LiCaZr2Pt12 (I4/mmm)

This crystal was modelled from CaZrPt6 (P4/mmm; itself made from LuIn3 by substitution) by replacing 50% of the Ca by Li in an ordered pattern.

PBE: plane-wave DFT (VASP), gave the structure
PET-OMat-S: machine-learned potential, relaxed for itself

Computing times, on virtual CPUs of a shared server
Method | k-points | One run
PBE (VASP) | 5×5×5 | 2.7 min on 4 CPUs
PET-OMat-S | n/a | under 1 s on 1 CPU
One run is the wall time to compute the 16-atom cell from scratch, at fixed geometry with those k-points, plus any analysis of its bands, orbitals and charges, which differs between methods.

The density of states is a broadened average over interpolated bands, and can be 20% or more from the value at the Fermi level itself.

The crystal is tetragonal, I4/mmm (No. 139), with a = 5.718 Å, c = 15.903 Å. Its sites are Li 2a (0, 0, 0); Ca 2b (0, 0, 1/2); Zr 4e (0, 0, 0.2535); Pt 16m (0.245, 0.245, 0.1255), 4d (0, 1/2, 1/4), 4c (0, 1/2, 0).

At 0 K, PET-OMat-S finds no imaginary vibration in a supercell of 64 atoms. Its PBE energy of mixing from CaZrPt6 and LiZrPt6 in the P4/mmm structure is +16 meV/atom.

Property | PBE | PET-OMat-S
Formation energy (eV/atom) | −0.772 | −0.784
Volume per atom (Å³) | 16.25 | 16.25
Bulk modulus (GPa) | n/a | 176
Density of states within 0.4 eV of E_F (states/eV per atom) | 0.69 | n/a

It has no band gap in PBE, and the states at the Fermi level are mainly Pt d.